Orthorhombic Y2MnRh2 from first principles

The starting structure is a calculated one from the Alexandria database (agm002289025).

Method
We optimised the atoms and lattice with plane-wave r2SCAN in VASP, keeping the symmetry. We then ran MS2 (VASP) on the result. For comparison we relaxed it with PBEsol (VASP) and the machine-learned potential PET-OMat-S.

Computing times, on virtual CPUs of a shared Intel Xeon server
Method | k-points | One run
r2SCAN (VASP) | 10×10×10 | not given
r2SCAN (GPAW) | 10×10×10 | 8.9 min on 8 CPUs
PBEsol (VASP) | 10×10×10 | not given
MS2 (VASP) | 10×10×10 | not given
PET-OMat-S | n/a | under 1 s on 1 CPU
PBEsol+DMFT (w2dynamics) | 10×10×10 | not given
One run is the wall time to compute the 5-atom cell from scratch, at fixed geometry with those k-points, plus any analysis of its bands, orbitals and charges, which differs between methods. DMFT's k-points and times are for primitive cells, which can have fewer atoms, and one run covers its bands and all the iterations of its loop.

r2SCAN tends to overstate a metal's moments. The formation energy's elemental references include antiferromagnetic fcc Mn. The density of states is a broadened average over interpolated bands, and can be 20% or more from the value at the Fermi level itself. The spins were started parallel, and another order may lie lower.

Properties
Formation energy (eV/atom): r2SCAN gives −0.736, PBEsol gives −0.533, PET-OMat-S gives −0.594
Spin moment per atom (μB): r2SCAN gives 0.87, PBEsol gives 0.74, MS2 gives 0.88
Volume per atom (Å³): r2SCAN gives 20.32, PBEsol gives 19.33, PET-OMat-S gives 20.24
Bulk modulus (GPa): PET-OMat-S gives 87
Density of states within 0.4 eV of E_F (states/eV per atom): r2SCAN gives 0.61, PBEsol gives 0.83, MS2 gives 0.68

It has no band gap in r2SCAN. Dynamical mean-field theory (PBEsol+DMFT in w2dynamics; U = 6 eV and J = 0.76 eV on Mn d; U = 4.5 eV and J = 0.67 eV on Rh d) describes the paramagnet at 600 K. Such results depend on U and J. The paramagnet is a bad metal, in which d electrons of Mn scatter too strongly to form quasiparticles, so it has no mass enhancement. It has unscreened d moments of up to 3.8 μB.

Stability
At 0 K, PET-OMat-S finds no imaginary vibration in a supercell of 40 atoms.

Structure
The crystal is orthorhombic (Immm). Its primitive cell in POSCAR format:
Y2MnRh2
1.0
-2.0712 2.9392 4.1723
2.0712 -2.9392 4.1723
2.0712 2.9392 -4.1723
Mn Y Rh
1 2 2
Direct
0 0.5 0.5
0.2977 0.2977 0
0.7023 0.7023 0
0.2643 0 0.2643
0.7357 0 0.7357